Relaxed structures: Pt2In3Ga

Hydrostatic pressure was applied to Pt2In3Ga. The atoms and the lattice relaxed at each pressure.

Pt2In3Ga (P-4m2), at 1.5 GPa, relaxed in PBE (GPAW):
{"group": "P-4m2", "cell": {"a": 4.466, "c": 6.361}, "sites": [["Ga", "1a", 0, 0, 0], ["In", "1b", 0.5, 0.5, 0], ["In", "1c", 0.5, 0.5, 0.5], ["In", "1d", 0, 0, 0.5], ["Pt", "2g", 0, 0.5, 0.2375]]}

Pt2In3Ga (P-4m2), at 3 GPa, relaxed in PBE (GPAW):
{"group": "P-4m2", "cell": {"a": 4.445, "c": 6.329}, "sites": [["Ga", "1a", 0, 0, 0], ["In", "1b", 0.5, 0.5, 0], ["In", "1c", 0.5, 0.5, 0.5], ["In", "1d", 0, 0, 0.5], ["Pt", "2g", 0, 0.5, 0.2375]]}

Pt2In3Ga (P-4m2), at 4.5 GPa, relaxed in PBE (GPAW):
{"group": "P-4m2", "cell": {"a": 4.427, "c": 6.299}, "sites": [["Ga", "1a", 0, 0, 0], ["In", "1b", 0.5, 0.5, 0], ["In", "1c", 0.5, 0.5, 0.5], ["In", "1d", 0, 0, 0.5], ["Pt", "2g", 0, 0.5, 0.2376]]}
